Relaxed structures: HfTa2Nb2C5

In HfTa2Nb2C5, one Ta atom in 8 was replaced by Ti, Zr or W. All runs used one cell of 40 atoms, in which the atoms and the lattice relaxed.

HfTa2Nb2C5 (R-3m), relaxed in r2SCAN+D3(BJ):
{"group": "R-3m", "cell": {"a": 3.177, "c": 38.812}, "sites": [["C", "3b", 0, 0, 0.5], ["C", "6c", 0, 0, 0.1015], ["C", "6c", 0, 0, 0.2985], ["Hf", "3a", 0, 0, 0], ["Nb", "6c", 0, 0, 0.4017], ["Ta", "6c", 0, 0, 0.2003]]}

HfTa2Nb2C5 (R-3m), relaxed in HSE12s:
{"group": "R-3m", "cell": {"a": 3.171, "c": 38.737}, "sites": [["C", "3b", 0, 0, 0.5], ["C", "6c", 0, 0, 0.1014], ["C", "6c", 0, 0, 0.2982], ["Hf", "3a", 0, 0, 0], ["Nb", "6c", 0, 0, 0.4018], ["Ta", "6c", 0, 0, 0.2003]]}

HfTa2Nb2C5 (R-3m), relaxed in HSE06:
{"group": "R-3m", "cell": {"a": 3.175, "c": 38.783}, "sites": [["C", "3b", 0, 0, 0.5], ["C", "6c", 0, 0, 0.1014], ["C", "6c", 0, 0, 0.2983], ["Hf", "3a", 0, 0, 0], ["Nb", "6c", 0, 0, 0.4018], ["Ta", "6c", 0, 0, 0.2004]]}

Ti substituting for Ta in HfTa2Nb2C5 (R-3m), 1 in 8, relaxed in r2SCAN:
{"group": "R3m", "cell": {"a": 6.364, "c": 38.919}, "sites": [["C", "3a", 0, 0, 0.1016], ["C", "3a", 0, 0, 0.2985], ["C", "3a", 0, 0, 0.4999], ["C", "3a", 0, 0, 0.7016], ["C", "3a", 0, 0, 0.8984], ["C", "9b", 0.001, 0.5005, 0.4998], ["C", "9b", 0.1667, 0.3334, 0.6319], ["C", "9b", 0.1667, 0.3334, 0.2317], ["C", "9b", 0.1669, 0.3338, 0.0349], ["C", "9b", 0.1675, 0.3351, 0.4351], ["Hf", "3a", 0, 0, 0.0003], ["Hf", "9b", 0.1667, 0.3334, 0.3334], ["Nb", "3a", 0, 0, 0.4014], ["Nb", "3a", 0, 0, 0.5981], ["Nb", "9b", 0.0007, 0.5004, 0.5983], ["Nb", "9b", 0.0015, 0.5007, 0.402], ["Ta", "3a", 0, 0, 0.2004], ["Ta", "9b", 0.0002, 0.5001, 0.7998], ["Ta", "9b", 0.1678, 0.3357, 0.5331], ["Ti", "3a", 0, 0, 0.7997]]}

Ti substituting for Ta in HfTa2Nb2C5 (R-3m), 1 in 8, relaxed in PBEsol:
{"group": "R3m", "cell": {"a": 6.322, "c": 38.685}, "sites": [["C", "3a", 0, 0, 0.1014], ["C", "3a", 0, 0, 0.2984], ["C", "3a", 0, 0, 0.4999], ["C", "3a", 0, 0, 0.7017], ["C", "3a", 0, 0, 0.8986], ["C", "9b", 0, 0.5, 0.2985], ["C", "9b", 0, 0.5, 0.8985], ["C", "9b", 0.0016, 0.5008, 0.4997], ["C", "9b", 0.1669, 0.3338, 0.035], ["C", "9b", 0.1678, 0.3356, 0.435], ["Hf", "3a", 0, 0, 0.0003], ["Hf", "9b", 0.1667, 0.3333, 0.3334], ["Nb", "3a", 0, 0, 0.4015], ["Nb", "3a", 0, 0, 0.5982], ["Nb", "9b", 0.0005, 0.5002, 0.5984], ["Nb", "9b", 0.0013, 0.5007, 0.4019], ["Ta", "3a", 0, 0, 0.2002], ["Ta", "9b", 0.0003, 0.5001, 0.7999], ["Ta", "9b", 0.1677, 0.3354, 0.5331], ["Ti", "3a", 0, 0, 0.7998]]}

Ti substituting for Ta in HfTa2Nb2C5 (R-3m), 1 in 8, relaxed in r2SCAN+D3(BJ):
{"group": "R3m", "cell": {"a": 6.343, "c": 38.789}, "sites": [["C", "3a", 0, 0, 0.1016], ["C", "3a", 0, 0, 0.2984], ["C", "3a", 0, 0, 0.5001], ["C", "3a", 0, 0, 0.7015], ["C", "3a", 0, 0, 0.8985], ["C", "9b", 0, 0.5, 0.7015], ["C", "9b", 0, 0.5, 0.1017], ["C", "9b", 0.0005, 0.5002, 0.2984], ["C", "9b", 0.0019, 0.501, 0.8982], ["C", "9b", 0.1673, 0.3345, 0.8335], ["Hf", "3a", 0, 0, 0.9997], ["Hf", "9b", 0, 0.5, 0], ["Nb", "3a", 0, 0, 0.4019], ["Nb", "3a", 0, 0, 0.5986], ["Nb", "9b", 0.167, 0.334, 0.735], ["Nb", "9b", 0.1674, 0.3348, 0.9314], ["Ta", "3a", 0, 0, 0.7996], ["Ta", "9b", 0.0023, 0.5012, 0.8002], ["Ta", "9b", 0.1668, 0.3336, 0.5335], ["Ti", "3a", 0, 0, 0.2003]]}

Ti substituting for Ta in HfTa2Nb2C5 (R-3m), 1 in 8, relaxed in HSE12s:
{"group": "R3m", "cell": {"a": 6.33, "c": 38.716}, "sites": [["C", "3a", 0, 0, 0.1014], ["C", "3a", 0, 0, 0.2982], ["C", "3a", 0, 0, 0.5], ["C", "3a", 0, 0, 0.7019], ["C", "3a", 0, 0, 0.8986], ["C", "9b", 0, 0.5, 0.2982], ["C", "9b", 0.0001, 0.5, 0.8985], ["C", "9b", 0.0021, 0.5011, 0.4997], ["C", "9b", 0.1669, 0.3339, 0.0352], ["C", "9b", 0.1681, 0.3363, 0.4351], ["Hf", "3a", 0, 0, 0.0003], ["Hf", "9b", 0, 0.5, 0], ["Nb", "3a", 0, 0, 0.4015], ["Nb", "3a", 0, 0, 0.598], ["Nb", "9b", 0.0005, 0.5002, 0.5982], ["Nb", "9b", 0.0014, 0.5007, 0.402], ["Ta", "3a", 0, 0, 0.2004], ["Ta", "9b", 0.0002, 0.5001, 0.7998], ["Ta", "9b", 0.1677, 0.3354, 0.5332], ["Ti", "3a", 0, 0, 0.7997]]}

Ti substituting for Ta in HfTa2Nb2C5 (R-3m), 1 in 8, relaxed in HSE06:
{"group": "R3m", "cell": {"a": 6.339, "c": 38.757}, "sites": [["C", "3a", 0, 0, 0.1014], ["C", "3a", 0, 0, 0.2982], ["C", "3a", 0, 0, 0.5001], ["C", "3a", 0, 0, 0.7017], ["C", "3a", 0, 0, 0.8986], ["C", "9b", 0.0006, 0.5003, 0.2982], ["C", "9b", 0.0027, 0.5014, 0.8983], ["C", "9b", 0.1667, 0.3333, 0.4349], ["C", "9b", 0.1667, 0.3334, 0.035], ["C", "9b", 0.1676, 0.3351, 0.8336], ["Hf", "3a", 0, 0, 0.9997], ["Hf", "9b", 0.1667, 0.3333, 0.3333], ["Nb", "3a", 0, 0, 0.402], ["Nb", "3a", 0, 0, 0.5985], ["Nb", "9b", 0.1669, 0.3339, 0.7351], ["Nb", "9b", 0.1673, 0.3347, 0.9313], ["Ta", "3a", 0, 0, 0.7995], ["Ta", "9b", 0.0022, 0.5011, 0.8001], ["Ta", "9b", 0.1668, 0.3336, 0.5336], ["Ti", "3a", 0, 0, 0.2004]]}

Zr substituting for Ta in HfTa2Nb2C5 (R-3m), 1 in 8, relaxed in r2SCAN:
{"group": "R3m", "cell": {"a": 6.389, "c": 39.055}, "sites": [["C", "3a", 0, 0, 0.1014], ["C", "3a", 0, 0, 0.2987], ["C", "3a", 0, 0, 0.4999], ["C", "3a", 0, 0, 0.7014], ["C", "3a", 0, 0, 0.8986], ["C", "9b", 0.0008, 0.5004, 0.1012], ["C", "9b", 0.0068, 0.5034, 0.4992], ["C", "9b", 0.1667, 0.3334, 0.0348], ["C", "9b", 0.167, 0.3341, 0.6322], ["C", "9b", 0.1701, 0.3402, 0.2326], ["Hf", "3a", 0, 0, 0], ["Hf", "9b", 0.1667, 0.3334, 0.3334], ["Nb", "3a", 0, 0, 0.4015], ["Nb", "3a", 0, 0, 0.5991], ["Nb", "9b", 0.0002, 0.5001, 0.4016], ["Nb", "9b", 0.0008, 0.5004, 0.5986], ["Ta", "3a", 0, 0, 0.7993], ["Ta", "9b", 0.0001, 0.5001, 0.2004], ["Ta", "9b", 0.1671, 0.3342, 0.1327], ["Zr", "3a", 0, 0, 0.1997]]}

Zr substituting for Ta in HfTa2Nb2C5 (R-3m), 1 in 8, relaxed in PBEsol:
{"group": "R3m", "cell": {"a": 6.346, "c": 38.819}, "sites": [["C", "3a", 0, 0, 0.1012], ["C", "3a", 0, 0, 0.2985], ["C", "3a", 0, 0, 0.5001], ["C", "3a", 0, 0, 0.7014], ["C", "3a", 0, 0, 0.8988], ["C", "9b", 0, 0.5, 0.2985], ["C", "9b", 0.0006, 0.5003, 0.7012], ["C", "9b", 0.0064, 0.5032, 0.1006], ["C", "9b", 0.167, 0.3341, 0.2323], ["C", "9b", 0.1699, 0.3397, 0.8341], ["Hf", "3a", 0, 0, 0], ["Hf", "9b", 0, 0.5, 0.9999], ["Nb", "3a", 0, 0, 0.4008], ["Nb", "3a", 0, 0, 0.5985], ["Nb", "9b", 0.1667, 0.3334, 0.9318], ["Nb", "9b", 0.167, 0.334, 0.7346], ["Ta", "3a", 0, 0, 0.2007], ["Ta", "9b", 0.0006, 0.5003, 0.2005], ["Ta", "9b", 0.1667, 0.3334, 0.1331], ["Zr", "3a", 0, 0, 0.8003]]}

Zr substituting for Ta in HfTa2Nb2C5 (R-3m), 1 in 8, relaxed in r2SCAN+D3(BJ):
{"group": "R3m", "cell": {"a": 6.367, "c": 38.927}, "sites": [["C", "3a", 0, 0, 0.1013], ["C", "3a", 0, 0, 0.2987], ["C", "3a", 0, 0, 0.4999], ["C", "3a", 0, 0, 0.7014], ["C", "3a", 0, 0, 0.8986], ["C", "9b", 0.0008, 0.5004, 0.1012], ["C", "9b", 0.0067, 0.5034, 0.4992], ["C", "9b", 0.1667, 0.3334, 0.0348], ["C", "9b", 0.167, 0.3341, 0.6322], ["C", "9b", 0.17, 0.3401, 0.2326], ["Hf", "3a", 0, 0, 0], ["Hf", "9b", 0.1667, 0.3334, 0.3334], ["Nb", "3a", 0, 0, 0.4015], ["Nb", "3a", 0, 0, 0.5991], ["Nb", "9b", 0.0001, 0.5001, 0.4016], ["Nb", "9b", 0.0007, 0.5004, 0.5987], ["Ta", "3a", 0, 0, 0.7993], ["Ta", "9b", 0.0001, 0.5, 0.2003], ["Ta", "9b", 0.1671, 0.3341, 0.1328], ["Zr", "3a", 0, 0, 0.1997]]}

Zr substituting for Ta in HfTa2Nb2C5 (R-3m), 1 in 8, relaxed in HSE12s:
{"group": "R3m", "cell": {"a": 6.355, "c": 38.855}, "sites": [["C", "3a", 0, 0, 0.1012], ["C", "3a", 0, 0, 0.2984], ["C", "3a", 0, 0, 0.4999], ["C", "3a", 0, 0, 0.7018], ["C", "3a", 0, 0, 0.8988], ["C", "9b", 0.0008, 0.5004, 0.101], ["C", "9b", 0.0063, 0.5032, 0.4992], ["C", "9b", 0.1667, 0.3334, 0.0351], ["C", "9b", 0.167, 0.3341, 0.6319], ["C", "9b", 0.1699, 0.3397, 0.2327], ["Hf", "3a", 0, 0, 0], ["Hf", "9b", 0.1667, 0.3334, 0.3334], ["Nb", "3a", 0, 0, 0.4016], ["Nb", "3a", 0, 0, 0.599], ["Nb", "9b", 0.0001, 0.5001, 0.4017], ["Nb", "9b", 0.0008, 0.5004, 0.5986], ["Ta", "3a", 0, 0, 0.7993], ["Ta", "9b", 0, 0.5, 0.2004], ["Ta", "9b", 0.1671, 0.3341, 0.1327], ["Zr", "3a", 0, 0, 0.1997]]}

Zr substituting for Ta in HfTa2Nb2C5 (R-3m), 1 in 8, relaxed in HSE06:
{"group": "R3m", "cell": {"a": 6.363, "c": 38.896}, "sites": [["C", "3a", 0, 0, 0.1012], ["C", "3a", 0, 0, 0.2983], ["C", "3a", 0, 0, 0.5001], ["C", "3a", 0, 0, 0.7015], ["C", "3a", 0, 0, 0.8988], ["C", "9b", 0.0001, 0.5, 0.2983], ["C", "9b", 0.0007, 0.5003, 0.7014], ["C", "9b", 0.0063, 0.5032, 0.1006], ["C", "9b", 0.1671, 0.3341, 0.2323], ["C", "9b", 0.1699, 0.3397, 0.8341], ["Hf", "3a", 0, 0, 0], ["Hf", "9b", 0.0001, 0.5, 0.9999], ["Nb", "3a", 0, 0, 0.401], ["Nb", "3a", 0, 0, 0.5983], ["Nb", "9b", 0.1667, 0.3334, 0.9316], ["Nb", "9b", 0.167, 0.3341, 0.7348], ["Ta", "3a", 0, 0, 0.2008], ["Ta", "9b", 0, 0.5, 0.7996], ["Ta", "9b", 0.0007, 0.5003, 0.2007], ["Zr", "3a", 0, 0, 0.8002]]}

W substituting for Ta in HfTa2Nb2C5 (R-3m), 1 in 8, relaxed in r2SCAN:
{"group": "R3m", "cell": {"a": 6.369, "c": 38.884}, "sites": [["C", "3a", 0, 0, 0.1017], ["C", "3a", 0, 0, 0.2983], ["C", "3a", 0, 0, 0.5001], ["C", "3a", 0, 0, 0.7015], ["C", "3a", 0, 0, 0.8983], ["C", "9b", 0.0001, 0.5001, 0.1017], ["C", "9b", 0.0003, 0.5001, 0.7014], ["C", "9b", 0.0011, 0.5006, 0.2983], ["C", "9b", 0.1671, 0.3343, 0.8336], ["C", "9b", 0.1673, 0.3347, 0.2316], ["Hf", "3a", 0, 0, 0.9998], ["Hf", "9b", 0.0005, 0.5002, 0], ["Nb", "3a", 0, 0, 0.4022], ["Nb", "3a", 0, 0, 0.5982], ["Nb", "9b", 0.1674, 0.3348, 0.7349], ["Nb", "9b", 0.1676, 0.3352, 0.9311], ["Ta", "3a", 0, 0, 0.7989], ["Ta", "9b", 0.0029, 0.5014, 0.8002], ["Ta", "9b", 0.1676, 0.3351, 0.5334], ["W", "3a", 0, 0, 0.2023]]}

W substituting for Ta in HfTa2Nb2C5 (R-3m), 1 in 8, relaxed in PBEsol:
{"group": "R3m", "cell": {"a": 6.327, "c": 38.654}, "sites": [["C", "3a", 0, 0, 0.1015], ["C", "3a", 0, 0, 0.2984], ["C", "3a", 0, 0, 0.4999], ["C", "3a", 0, 0, 0.7018], ["C", "3a", 0, 0, 0.8985], ["C", "9b", 0, 0.5, 0.8985], ["C", "9b", 0.0015, 0.5008, 0.4997], ["C", "9b", 0.1667, 0.3334, 0.4349], ["C", "9b", 0.1667, 0.3335, 0.6318], ["C", "9b", 0.167, 0.3341, 0.0351], ["Hf", "3a", 0, 0, 0.0001], ["Hf", "9b", 0.1669, 0.3337, 0.3333], ["Nb", "3a", 0, 0, 0.4018], ["Nb", "3a", 0, 0, 0.5981], ["Nb", "9b", 0.0009, 0.5004, 0.5985], ["Nb", "9b", 0.0013, 0.5006, 0.402], ["Ta", "3a", 0, 0, 0.2005], ["Ta", "9b", 0.001, 0.5005, 0.8], ["Ta", "9b", 0.1676, 0.3352, 0.5331], ["W", "3a", 0, 0, 0.7987]]}

W substituting for Ta in HfTa2Nb2C5 (R-3m), 1 in 8, relaxed in r2SCAN+D3(BJ):
{"group": "R3m", "cell": {"a": 6.348, "c": 38.758}, "sites": [["C", "3a", 0, 0, 0.1016], ["C", "3a", 0, 0, 0.2985], ["C", "3a", 0, 0, 0.4999], ["C", "3a", 0, 0, 0.7017], ["C", "3a", 0, 0, 0.8984], ["C", "9b", 0.001, 0.5005, 0.4998], ["C", "9b", 0.0013, 0.5006, 0.1017], ["C", "9b", 0.1667, 0.3335, 0.2316], ["C", "9b", 0.1668, 0.3336, 0.6319], ["C", "9b", 0.1672, 0.3344, 0.035], ["Hf", "3a", 0, 0, 0.0002], ["Hf", "9b", 0.1669, 0.3338, 0.3333], ["Nb", "3a", 0, 0, 0.4018], ["Nb", "3a", 0, 0, 0.5979], ["Nb", "9b", 0.0014, 0.5007, 0.5984], ["Nb", "9b", 0.0016, 0.5008, 0.4022], ["Ta", "3a", 0, 0, 0.201], ["Ta", "9b", 0.0017, 0.5009, 0.7999], ["Ta", "9b", 0.168, 0.3361, 0.5331], ["W", "3a", 0, 0, 0.7979]]}

W substituting for Ta in HfTa2Nb2C5 (R-3m), 1 in 8, relaxed in HSE12s:
{"group": "R3m", "cell": {"a": 6.335, "c": 38.676}, "sites": [["C", "3a", 0, 0, 0.1015], ["C", "3a", 0, 0, 0.298], ["C", "3a", 0, 0, 0.5001], ["C", "3a", 0, 0, 0.7018], ["C", "3a", 0, 0, 0.8985], ["C", "9b", 0.0001, 0.5001, 0.1016], ["C", "9b", 0.0003, 0.5001, 0.7017], ["C", "9b", 0.0013, 0.5006, 0.298], ["C", "9b", 0.1672, 0.3344, 0.8336], ["C", "9b", 0.1675, 0.3349, 0.2317], ["Hf", "3a", 0, 0, 0.9997], ["Hf", "9b", 0.0005, 0.5002, 0], ["Nb", "3a", 0, 0, 0.4022], ["Nb", "3a", 0, 0, 0.5981], ["Nb", "9b", 0.1673, 0.3347, 0.735], ["Nb", "9b", 0.1678, 0.3355, 0.931], ["Ta", "3a", 0, 0, 0.7989], ["Ta", "9b", 0.0027, 0.5014, 0.8002], ["Ta", "9b", 0.1674, 0.3348, 0.5334], ["W", "3a", 0, 0, 0.2023]]}

W substituting for Ta in HfTa2Nb2C5 (R-3m), 1 in 8, relaxed in HSE06:
{"group": "R3m", "cell": {"a": 6.344, "c": 38.728}, "sites": [["C", "3a", 0, 0, 0.1015], ["C", "3a", 0, 0, 0.2981], ["C", "3a", 0, 0, 0.5001], ["C", "3a", 0, 0, 0.7017], ["C", "3a", 0, 0, 0.8985], ["C", "9b", 0.0002, 0.5001, 0.1016], ["C", "9b", 0.0003, 0.5002, 0.7016], ["C", "9b", 0.0014, 0.5007, 0.2981], ["C", "9b", 0.1671, 0.3343, 0.8336], ["C", "9b", 0.1677, 0.3353, 0.2317], ["Hf", "3a", 0, 0, 0.9997], ["Hf", "9b", 0.0005, 0.5002, 0.0001], ["Nb", "3a", 0, 0, 0.4023], ["Nb", "3a", 0, 0, 0.5981], ["Nb", "9b", 0.1675, 0.335, 0.735], ["Nb", "9b", 0.1678, 0.3356, 0.9309], ["Ta", "3a", 0, 0, 0.7988], ["Ta", "9b", 0.003, 0.5015, 0.8001], ["Ta", "9b", 0.1675, 0.335, 0.5335], ["W", "3a", 0, 0, 0.2025]]}
